Relaxed structures: TaWMo2N4

Hydrostatic pressure was applied to TaWMo2N4. The atoms and the lattice relaxed at each pressure.

TaWMo2N4 (P-3m1), relaxed in LDA (VASP):
{"group": "P-3m1", "cell": {"a": 2.834, "c": 11.414}, "sites": [["Mo", "2c", 0, 0, 0.2483], ["N", "2d", "1/3", "2/3", 0.1274], ["N", "2d", "1/3", "2/3", 0.3683], ["Ta", "1b", 0, 0, 0.5], ["W", "1a", 0, 0, 0]]}

TaWMo2N4 (P-3m1), relaxed in r2SCAN+SOC (our DFT code):
{"group": "P-3m1", "cell": {"a": 2.854, "c": 11.558}, "sites": [["Mo", "2c", 0, 0, 0.2483], ["N", "2d", "1/3", "2/3", 0.1277], ["N", "2d", "1/3", "2/3", 0.368], ["Ta", "1b", 0, 0, 0.5], ["W", "1a", 0, 0, 0]]}

TaWMo2N4 (P-3m1), relaxed in r2SCAN-L (VASP):
{"group": "P-3m1", "cell": {"a": 2.867, "c": 11.618}, "sites": [["Mo", "2c", 0, 0, 0.2483], ["N", "2d", "1/3", "2/3", 0.1279], ["N", "2d", "1/3", "2/3", 0.368], ["Ta", "1b", 0, 0, 0.5], ["W", "1a", 0, 0, 0]]}

TaWMo2N4 (P-3m1), at 3 GPa, relaxed in r2SCAN (our DFT code):
{"group": "P-3m1", "cell": {"a": 2.846, "c": 11.531}, "sites": [["Mo", "2c", 0, 0, 0.2483], ["N", "2d", "1/3", "2/3", 0.1277], ["N", "2d", "1/3", "2/3", 0.368], ["Ta", "1b", 0, 0, 0.5], ["W", "1a", 0, 0, 0]]}

TaWMo2N4 (P-3m1), at 3 GPa, relaxed in PBEsol (our DFT code):
{"group": "P-3m1", "cell": {"a": 2.836, "c": 11.442}, "sites": [["Mo", "2c", 0, 0, 0.2483], ["N", "2d", "1/3", "2/3", 0.1272], ["N", "2d", "1/3", "2/3", 0.3685], ["Ta", "1b", 0, 0, 0.5], ["W", "1a", 0, 0, 0]]}

TaWMo2N4 (P-3m1), at 3 GPa, relaxed in LDA (VASP):
{"group": "P-3m1", "cell": {"a": 2.826, "c": 11.391}, "sites": [["Mo", "2c", 0, 0, 0.2483], ["N", "2d", "1/3", "2/3", 0.1275], ["N", "2d", "1/3", "2/3", 0.3684], ["Ta", "1b", 0, 0, 0.5], ["W", "1a", 0, 0, 0]]}

TaWMo2N4 (P-3m1), at 3 GPa, relaxed in r2SCAN+SOC (our DFT code):
{"group": "P-3m1", "cell": {"a": 2.846, "c": 11.532}, "sites": [["Mo", "2c", 0, 0, 0.2483], ["N", "2d", "1/3", "2/3", 0.1277], ["N", "2d", "1/3", "2/3", 0.3681], ["Ta", "1b", 0, 0, 0.5], ["W", "1a", 0, 0, 0]]}

TaWMo2N4 (P-3m1), at 3 GPa, relaxed in r2SCAN-L (VASP):
{"group": "P-3m1", "cell": {"a": 2.858, "c": 11.591}, "sites": [["Mo", "2c", 0, 0, 0.2484], ["N", "2d", "1/3", "2/3", 0.1279], ["N", "2d", "1/3", "2/3", 0.368], ["Ta", "1b", 0, 0, 0.5], ["W", "1a", 0, 0, 0]]}

TaWMo2N4 (P-3m1), at 6 GPa, relaxed in r2SCAN (our DFT code):
{"group": "P-3m1", "cell": {"a": 2.838, "c": 11.506}, "sites": [["Mo", "2c", 0, 0, 0.2483], ["N", "2d", "1/3", "2/3", 0.1277], ["N", "2d", "1/3", "2/3", 0.368], ["Ta", "1b", 0, 0, 0.5], ["W", "1a", 0, 0, 0]]}

TaWMo2N4 (P-3m1), at 6 GPa, relaxed in PBEsol (our DFT code):
{"group": "P-3m1", "cell": {"a": 2.828, "c": 11.418}, "sites": [["Mo", "2c", 0, 0, 0.2483], ["N", "2d", "1/3", "2/3", 0.1272], ["N", "2d", "1/3", "2/3", 0.3685], ["Ta", "1b", 0, 0, 0.5], ["W", "1a", 0, 0, 0]]}

TaWMo2N4 (P-3m1), at 6 GPa, relaxed in LDA (VASP):
{"group": "P-3m1", "cell": {"a": 2.819, "c": 11.369}, "sites": [["Mo", "2c", 0, 0, 0.2484], ["N", "2d", "1/3", "2/3", 0.1275], ["N", "2d", "1/3", "2/3", 0.3684], ["Ta", "1b", 0, 0, 0.5], ["W", "1a", 0, 0, 0]]}

TaWMo2N4 (P-3m1), at 6 GPa, relaxed in r2SCAN+SOC (our DFT code):
{"group": "P-3m1", "cell": {"a": 2.838, "c": 11.507}, "sites": [["Mo", "2c", 0, 0, 0.2484], ["N", "2d", "1/3", "2/3", 0.1277], ["N", "2d", "1/3", "2/3", 0.3682], ["Ta", "1b", 0, 0, 0.5], ["W", "1a", 0, 0, 0]]}

TaWMo2N4 (P-3m1), at 6 GPa, relaxed in r2SCAN-L (VASP):
{"group": "P-3m1", "cell": {"a": 2.85, "c": 11.565}, "sites": [["Mo", "2c", 0, 0, 0.2484], ["N", "2d", "1/3", "2/3", 0.128], ["N", "2d", "1/3", "2/3", 0.3681], ["Ta", "1b", 0, 0, 0.5], ["W", "1a", 0, 0, 0]]}

TaWMo2N4 (P-3m1), at 12 GPa, relaxed in r2SCAN (our DFT code):
{"group": "P-3m1", "cell": {"a": 2.823, "c": 11.459}, "sites": [["Mo", "2c", 0, 0, 0.2483], ["N", "2d", "1/3", "2/3", 0.1277], ["N", "2d", "1/3", "2/3", 0.3681], ["Ta", "1b", 0, 0, 0.5], ["W", "1a", 0, 0, 0]]}

TaWMo2N4 (P-3m1), at 12 GPa, relaxed in PBEsol (our DFT code):
{"group": "P-3m1", "cell": {"a": 2.813, "c": 11.373}, "sites": [["Mo", "2c", 0, 0, 0.2483], ["N", "2d", "1/3", "2/3", 0.1272], ["N", "2d", "1/3", "2/3", 0.3686], ["Ta", "1b", 0, 0, 0.5], ["W", "1a", 0, 0, 0]]}

TaWMo2N4 (P-3m1), at 12 GPa, relaxed in LDA (VASP):
{"group": "P-3m1", "cell": {"a": 2.805, "c": 11.327}, "sites": [["Mo", "2c", 0, 0, 0.2484], ["N", "2d", "1/3", "2/3", 0.1275], ["N", "2d", "1/3", "2/3", 0.3685], ["Ta", "1b", 0, 0, 0.5], ["W", "1a", 0, 0, 0]]}

TaWMo2N4 (P-3m1), at 12 GPa, relaxed in r2SCAN+SOC (our DFT code):
{"group": "P-3m1", "cell": {"a": 2.823, "c": 11.459}, "sites": [["Mo", "2c", 0, 0, 0.2484], ["N", "2d", "1/3", "2/3", 0.1277], ["N", "2d", "1/3", "2/3", 0.3683], ["Ta", "1b", 0, 0, 0.5], ["W", "1a", 0, 0, 0]]}

TaWMo2N4 (P-3m1), at 12 GPa, relaxed in r2SCAN-L (VASP):
{"group": "P-3m1", "cell": {"a": 2.834, "c": 11.515}, "sites": [["Mo", "2c", 0, 0, 0.2485], ["N", "2d", "1/3", "2/3", 0.128], ["N", "2d", "1/3", "2/3", 0.3682], ["Ta", "1b", 0, 0, 0.5], ["W", "1a", 0, 0, 0]]}
